HfZr2TiSe8 (I-42m)

This crystal was modelled from HfZr2TiO8 (I-42m; itself made from ZrO2 by substitution) by replacing O by Se.

Method
We optimised the atoms and lattice with plane-wave PBE in GPAW, keeping the symmetry. We then ran the hybrid HSE06 (VASP) on the result. For comparison we relaxed it with local-orbital PBEsol+U (SIESTA; U = 2.5 eV on Ti 3d).

Computing times, on virtual CPUs of a shared server
Method | k-points | One run
PBE (GPAW) | 6×6×6 | 13 min on 8 CPUs
PBEsol+U (SIESTA) | 6×6×6 | not given
HSE06 (VASP) | 3×3×3 | not given
One run is the wall time to compute the 12-atom cell from scratch, at fixed geometry with those k-points, plus any analysis of its bands, orbitals and charges, which differs between methods.

A machine-learned potential finds that this structure, once disturbed, distorts and gains at least 179 meV per atom. The HSE06 k-mesh misses a band edge, which was reached by a step of 0.12 eV along the PBE bands.

Structure
The crystal is tetragonal (I-42m). Its primitive cell in extended XYZ format, in Å:
12
Lattice="-3.2615 3.2615 6.7466 3.2615 -3.2615 6.7466 3.2615 3.2615 -6.7466" pbc="T T T"
Se 1.274 1.274 2.152
Se 1.484 1.484 5.477
Se 1.987 -1.987 4.595
Se -1.484 1.484 8.016
Se 1.987 1.987 8.898
Se 1.778 1.778 -1.269
Se -1.987 1.987 4.595
Se 1.484 -1.484 8.016
Ti 0 0 6.747
Zr 3.262 0 3.373
Zr 0 3.262 3.373
Hf 0 0 0

Properties
Property | Method and value
Band gap (eV) | PBE gives 0.29, HSE06 gives 1.03, PBEsol+U gives 0.39
Formation energy (eV/atom) | PBE gives −1.019
Volume per atom (Å³) | PBE gives 23.92, PBEsol+U gives 23.38
Harmonic-mean hole mass (m_e) | PBEsol+U gives 0.32
Highest TO phonon at Γ (cm⁻¹) | PBEsol+U gives 279

The PBE gap is so narrow that the bands may be crossed or inverted.

Stability
At 0 K, PBEsol+U finds it unstable, with imaginary vibration at the zone centre (down to 31i cm⁻¹).